Relaxed structures: Ba2ZrNbO6

A uniaxial stress strained Ba2ZrNbO6 along [001]. Positive strain is tensile. The atoms and the rest of the lattice relaxed, so that the only stress is the imposed one.

Ba2ZrNbO6 (P4/mmm), -1.5% uniaxial strain along [001], relaxed in PBE (GPAW):
{"group": "P4/mmm", "cell": {"a": 4.185, "c": 8.233}, "sites": [["Ba", "2h", 0.5, 0.5, 0.2525], ["Nb", "1b", 0, 0, 0.5], ["O", "2e", 0, 0.5, 0.5], ["O", "2f", 0, 0.5, 0], ["O", "2g", 0, 0, 0.2558], ["Zr", "1a", 0, 0, 0]]}

Ba2ZrNbO6 (P4/mmm), -3% uniaxial strain along [001], relaxed in PBE (GPAW):
{"group": "P4/mmm", "cell": {"a": 4.201, "c": 8.108}, "sites": [["Ba", "2h", 0.5, 0.5, 0.2529], ["Nb", "1b", 0, 0, 0.5], ["O", "2e", 0, 0.5, 0.5], ["O", "2f", 0, 0.5, 0], ["O", "2g", 0, 0, 0.2557], ["Zr", "1a", 0, 0, 0]]}

Ba2ZrNbO6 (P4/mmm), -4.5% uniaxial strain along [001], relaxed in PBE (GPAW):
{"group": "P4/mmm", "cell": {"a": 4.218, "c": 7.983}, "sites": [["Ba", "2h", 0.5, 0.5, 0.2533], ["Nb", "1b", 0, 0, 0.5], ["O", "2e", 0, 0.5, 0.5], ["O", "2f", 0, 0.5, 0], ["O", "2g", 0, 0, 0.2557], ["Zr", "1a", 0, 0, 0]]}

Ba2ZrNbO6 (P4/mmm), -4.5% uniaxial strain along [001], other dimensions held, relaxed in PBE (GPAW):
{"group": "P4/mmm", "cell": {"a": 4.17, "c": 7.983}, "sites": [["Ba", "2h", 0.5, 0.5, 0.2527], ["Nb", "1b", 0, 0, 0.5], ["O", "2e", 0, 0.5, 0.5], ["O", "2f", 0, 0.5, 0], ["O", "2g", 0, 0, 0.2554], ["Zr", "1a", 0, 0, 0]]}
